GeTi2VO8 (Cmm2)

GeTi2VO8 was built from HfTi2VO8 (Cmm2; itself made from TiO2 by substitution) by replacing Hf by Ge.

How was it computed?
The geometry is from PBE (VASP, 520 eV cutoff) under symmetry constraints. Values from the machine-learned potential PET-OMat-S follow a separate relaxation.

Computing times, on virtual CPUs of a shared server
Method | k-points | One run
PBE (VASP) | 7×7×6 | 2.8 min on 6 CPUs
PET-OMat-S | n/a | under 1 s on 1 CPU
One run is the wall time to compute the 12-atom cell from scratch, at fixed geometry with those k-points, plus any analysis of its bands, orbitals and charges, which differs between methods.

The spins were started parallel, and another order may lie lower.

Where are the atoms?
The crystal is orthorhombic (Cmm2). Its primitive cell in extended XYZ format, in Å:
12
Lattice="3.2287 -3.239 0 3.2287 3.239 0 0 0 5.9006" pbc="T T T"
O 3.229 1.306 1.472
O 5.167 0 0.03
O 1.29 0 0.03
O 3.229 -1.306 1.472
O 3.229 1.262 4.452
O 5.209 0 2.916
O 1.248 0 2.916
O 3.229 -1.262 4.452
Ti 3.229 0 2.927
Ti 0 0 4.411
V 3.229 0 0.015
Ge 0 0 1.461

Ti has 6 O at 1.95 to 1.99 Å; V has 6 O at 1.93 to 1.96 Å; Ge has 6 O at 1.92 to 1.93 Å.

What does the calculation predict?
Property | PBE | PET-OMat-S
Band gap (eV) | 0.02 | n/a
Formation energy (eV/atom) | −2.478 | n/a
Spin moment per atom (μB) | 0.08 | n/a
Volume per atom (Å³) | 10.28 | 10.38

The PBE gap is so narrow that the bands may be crossed or inverted.

What is known of its stability?
At 0 K, PET-OMat-S finds it unstable, with imaginary vibration at the zone centre (down to 122i cm⁻¹).